Crystal record: CdGe3Zn2O6 (Cmm2)

This crystal was derived from MgSn3Zn2O6 (Cmm2; itself made from SnO by substitution) by replacing Mg by Cd, then replacing Sn by Ge.

How was it computed?
The geometry is from r2SCAN+rVV10 (VASP, 520 eV cutoff) under symmetry constraints. Values from rev-vdW-DF2 (VASP) follow a separate relaxation.

Computing times, on virtual CPUs of a shared Intel Xeon server
Method | k-points | One run
r2SCAN+rVV10 (VASP) | 6×6×7 | 4.6 min on 16 CPUs
rev-vdW-DF2 (VASP) | 6×6×7 | 2.3 min on 12 CPUs
One run is the wall time to compute the 12-atom cell from scratch, at fixed geometry with those k-points, plus any analysis of its bands, orbitals and charges, which differs between methods.

A machine-learned potential finds that this structure, once disturbed, distorts and gains at least 262 meV per atom. The density of states is a broadened average over interpolated bands, and can be 20% or more from the value at the Fermi level itself.

Where are the atoms?
{"space_group": "Cmm2 (No. 35)", "abc_angstrom": [5.263, 15.754, 4.132], "angles": [90, 90, 90], "sites": [["O", "8f", 0.2327, 0.0845, 0.9808], ["O", "4c", 0.25, 0.25, 0.9831], ["Cd", "2b", 0, 0.5, 0.2667], ["Zn", "4e", 0, 0.3346, 0.8305], ["Ge", "4e", 0, 0.1681, 0.2056], ["Ge", "2a", 0, 0, 0.7717]]}

What does the calculation predict?
Property | Method and value
Formation energy (eV/atom) | r2SCAN+rVV10 gives −1.113, rev-vdW-DF2 gives −1.097
Volume per atom (Å³) | r2SCAN+rVV10 gives 14.28, rev-vdW-DF2 gives 15.05
Density of states within 0.4 eV of E_F (states/eV per atom) | r2SCAN+rVV10 gives 0.19

It has no band gap in r2SCAN+rVV10, and the states at the Fermi level are mainly O p and Ge s.